Relaxed structures: Co5Ga3

In Co5Ga3, one Ga atom in 12 (8-fold site) was replaced by Cd or In. All runs used one cell of 32 atoms, in which the atoms and the lattice relaxed.

Cd substituting for Ga (8-fold site) in Co5Ga3 (Cmmm), 1 in 12, spin-polarized, relaxed in r2SCAN:
{"group": "Fmmm", "cell": {"a": 8.094, "b": 11.445, "c": 16.276}, "sites": [["Cd", "4b", 0, 0, 0.5], ["Co", "8h", 0, 0.2481, 0.5], ["Co", "8i", 0, 0, 0.2486], ["Co", "16k", 0.25, 0.122, 0.25], ["Co", "16m", 0, 0.1248, 0.125], ["Co", "16m", 0, 0.1282, 0.37], ["Co", "16o", 0.2406, 0.1307, 0], ["Ga", "4a", 0, 0, 0], ["Ga", "8c", 0, 0.25, 0.25], ["Ga", "16j", 0.25, 0.25, 0.1243], ["Ga", "16n", 0.2498, 0, 0.3734]]}

Cd substituting for Ga (8-fold site) in Co5Ga3 (Cmmm), 1 in 12, spin-polarized, relaxed in PBEsol:
{"group": "Fmmm", "cell": {"a": 7.967, "b": 11.47, "c": 16.017}, "sites": [["Cd", "4a", 0, 0, 0], ["Co", "8h", 0, 0.2464, 0], ["Co", "8i", 0, 0, 0.251], ["Co", "16k", 0.25, 0.1254, 0.25], ["Co", "16m", 0, 0.1248, 0.3749], ["Co", "16m", 0, 0.1291, 0.1299], ["Co", "16o", 0.2389, 0.1286, 0.5], ["Ga", "4b", 0, 0, 0.5], ["Ga", "8c", 0, 0.25, 0.25], ["Ga", "16j", 0.25, 0.25, 0.122], ["Ga", "16n", 0.2491, 0, 0.1289]]}

In substituting for Ga (8-fold site) in Co5Ga3 (Cmmm), 1 in 12, spin-polarized, relaxed in r2SCAN:
{"group": "Fmmm", "cell": {"a": 8.109, "b": 11.441, "c": 16.275}, "sites": [["Co", "8h", 0, 0.249, 0.5], ["Co", "8i", 0, 0, 0.2486], ["Co", "16k", 0.25, 0.1222, 0.25], ["Co", "16m", 0, 0.1253, 0.1248], ["Co", "16m", 0, 0.1276, 0.3705], ["Co", "16o", 0.2412, 0.1309, 0], ["Ga", "4a", 0, 0, 0], ["Ga", "8c", 0, 0.25, 0.25], ["Ga", "16j", 0.25, 0.25, 0.1243], ["Ga", "16n", 0.2486, 0, 0.1273], ["In", "4b", 0, 0, 0.5]]}

In substituting for Ga (8-fold site) in Co5Ga3 (Cmmm), 1 in 12, spin-polarized, relaxed in PBEsol:
{"group": "Fmmm", "cell": {"a": 8.0, "b": 11.405, "c": 16.081}, "sites": [["Co", "8h", 0, 0.2473, 0], ["Co", "8i", 0, 0, 0.2514], ["Co", "16k", 0.25, 0.126, 0.25], ["Co", "16m", 0, 0.1255, 0.3751], ["Co", "16m", 0, 0.1279, 0.1297], ["Co", "16o", 0.2399, 0.1279, 0.5], ["Ga", "4b", 0, 0, 0.5], ["Ga", "8c", 0, 0.25, 0.25], ["Ga", "16j", 0.25, 0.25, 0.1218], ["Ga", "16n", 0.2487, 0, 0.3701], ["In", "4a", 0, 0, 0]]}
